Computed properties of Cs2SnBr3Cl3 (R3m)

This crystal was modelled from Cs2SnCl6 (Fm-3m) by making a 1 + 1 superlattice of Cl and Br (111) planes.

Method
We optimised the atoms and lattice with plane-wave r2SCAN in VASP, keeping the symmetry. We then ran the hybrid HSE06@PBE (GPAW) on the result. For comparison we relaxed it with PBEsol (VASP).

Computing times, on virtual CPUs of a shared AMD EPYC server
Method | k-points | One run
r2SCAN (VASP) | 5×5×5 | not given
r2SCAN (GPAW) | 5×5×5 | 13 min on 8 CPUs
PBEsol (VASP) | 5×5×5 | not given
MS2 (GPAW) | 5×5×5 | 18 min on 8 CPUs
HSE06@PBE (GPAW) | 3×3×3 | 2.2 min on 4 CPUs
One run is the wall time to compute the 9-atom cell from scratch, at fixed geometry with those k-points, plus any analysis of its bands, orbitals and charges, which differs between methods.

The formation energy's elemental references include the Br2 molecule.

Structure
The crystal is trigonal (R3m). Its primitive cell in fractional coordinates:
a, b, c = 7.618, 7.618, 7.583 Å; α, β, γ = 120.16°, 59.84°, 120°
Br 0.7578 0.2422 0.2399
Br 0.7578 0.7554 0.2399
Br 0.2446 0.2422 0.2399
Cl 0.2307 0.7693 0.7645
Cl 0.2307 0.2259 0.7645
Cl 0.7741 0.7693 0.7645
Sn 0.002 0.998 0.9941
Cs 0.7509 0.2491 0.7474
Cs 0.2516 0.7484 0.2452

Sn has 3 Br at 2.62 and 3 Cl at 2.46 Å.

Properties
Property | r2SCAN | HSE06@PBE | PBEsol
Band gap (eV) | 2.32 | 3.00 | 1.76
Formation energy (eV/atom) | −1.674 | n/a | −1.501
Volume per atom (Å³) | 34.49 | n/a | 33.15
Harmonic-mean electron mass (m_e) | 0.493 | n/a | 0.421
Harmonic-mean hole mass (m_e) | n/a | n/a | 1.07

In r2SCAN the gap is direct; the valence edge is mainly Br p; the conduction edge is mainly Sn s and Br p.

Stability
At 0 K, the machine-learned potential PET-MAD-S 1.6 finds no imaginary vibration in a supercell of 72 atoms.